Computed properties of PdNiZnAg (Cm)

PdNiZnAg was modelled from PdNiAuAg (Cm; itself made from PdAu by substitution) by replacing Au by Zn.

Method
PBE: plane-wave DFT, gave the structure
SevenNet-l3i5: machine-learned potential, relaxed for itself

Computing times, on virtual CPUs of a shared Intel Xeon (Granite Rapids) server
Method | k-points | Work | Runs | Total CPU time
PBE | 15×15×9 | 5 cells of 4 atoms, relaxed | 26 | 1.9 h
SevenNet-l3i5 | n/a | 5 cells of 4 atoms, relaxed, some with phonons and elastic constants | 193 | 2.8 min
This crystal was computed as one of a series. A total includes any relaxation, mostly from another method's geometry, and further runs for band edges, spin states, other properties or references, whose cells and meshes can differ.

The properties listed below are for a state with no moment on Ni. The Fermi velocity is from interpolated bands, which at times puts it 10 to 20% too low. The density of states is a broadened average over interpolated bands, and can be 20% or more from the value at the Fermi level itself.

Structure
The crystal is monoclinic (Cm). Its primitive cell in JSON:
{"lattice_angstrom": [[4.4154, -1.4124, -0.0524], [4.4154, 1.4124, -0.0524], [-0.8683, 0.0, 4.6748]], "species": ["Ni", "Pd", "Ag", "Zn"], "fractional": [[0.4967, 0.4967, 0.4938], [0.7514, 0.7514, 0.2471], [0.2479, 0.2479, 0.7412], [0.004, 0.004, 0.0179]]}

Properties
Formation energy (eV/atom): PBE gives −0.076, SevenNet-l3i5 gives −0.084
Volume per atom (Å³): PBE gives 14.54, SevenNet-l3i5 gives 14.67
Bulk modulus (GPa): SevenNet-l3i5 gives 129
Density of states at E_F (states/eV per atom): PBE gives 0.63
Mean Fermi velocity (10⁵ m/s): PBE gives 4.3

It has no band gap in PBE, and the states at the Fermi level are mainly Ni d and Pd d.

Stability
At 0 K, SevenNet-l3i5 finds no imaginary vibration in a supercell of 32 atoms.